Relaxed structures: K2TiF6

In K2TiF6, a fraction x of the K atoms was replaced by Tl. Every composition used one cell of 9 atoms with 2 of these sites, and the atoms and the lattice relaxed.

K2TiF6 (P-3m1), relaxed in AM05 (VASP):
{"group": "P-3m1", "cell": {"a": 5.786, "c": 4.724}, "sites": [["F", "6i", 0.1556, 0.3112, 0.7776], ["K", "2d", "1/3", "2/3", 0.303], ["Ti", "1a", 0, 0, 0]]}

K2TiF6 (P-3m1), relaxed in SCAN (VASP):
{"group": "P-3m1", "cell": {"a": 5.671, "c": 4.563}, "sites": [["F", "6i", 0.1588, 0.3176, 0.7714], ["K", "2d", "1/3", "2/3", 0.2993], ["Ti", "1a", 0, 0, 0]]}

KTlTiF6 (P3m1), relaxed in PBE (GPAW):
{"group": "P3m1", "cell": {"a": 5.942, "c": 4.863}, "sites": [["F", "3d", 0.0269, 0.5135, 0.7812], ["F", "3d", 0.1813, 0.3626, 0.2183], ["K", "1c", "2/3", "1/3", 0.3069], ["Ti", "1b", "1/3", "2/3", 0.999], ["Tl", "1a", 0, 0, 0.6957]]}

KTlTiF6 (P3m1), relaxed in AM05 (VASP):
{"group": "P3m1", "cell": {"a": 5.886, "c": 4.814}, "sites": [["F", "3d", 0.0264, 0.5132, 0.7801], ["F", "3d", 0.1808, 0.3616, 0.2179], ["K", "1c", "2/3", "1/3", 0.3062], ["Ti", "1b", "1/3", "2/3", 0.9985], ["Tl", "1a", 0, 0, 0.7013]]}

KTlTiF6 (P3m1), relaxed in SCAN (VASP):
{"group": "P3m1", "cell": {"a": 5.81, "c": 4.656}, "sites": [["F", "3d", 0.0211, 0.5106, 0.7755], ["F", "3d", 0.1794, 0.3589, 0.226], ["K", "1c", "2/3", "1/3", 0.3035], ["Ti", "1b", "1/3", "2/3", 0.9976], ["Tl", "1a", 0, 0, 0.6943]]}

Tl2TiF6 (P-3m1), relaxed in PBE (GPAW):
{"group": "P-3m1", "cell": {"a": 6.032, "c": 4.957}, "sites": [["F", "6i", 0.1503, 0.3006, 0.785], ["Ti", "1a", 0, 0, 0], ["Tl", "2d", "1/3", "2/3", 0.3082]]}

Tl2TiF6 (P-3m1), relaxed in AM05 (VASP):
{"group": "P-3m1", "cell": {"a": 5.949, "c": 4.886}, "sites": [["F", "6i", 0.1512, 0.3024, 0.7836], ["Ti", "1a", 0, 0, 0], ["Tl", "2d", "1/3", "2/3", 0.3103]]}

Tl2TiF6 (P-3m1), relaxed in SCAN (VASP):
{"group": "P-3m1", "cell": {"a": 5.903, "c": 4.734}, "sites": [["F", "6i", 0.1523, 0.3047, 0.7774], ["Ti", "1a", 0, 0, 0], ["Tl", "2d", "1/3", "2/3", 0.3125]]}
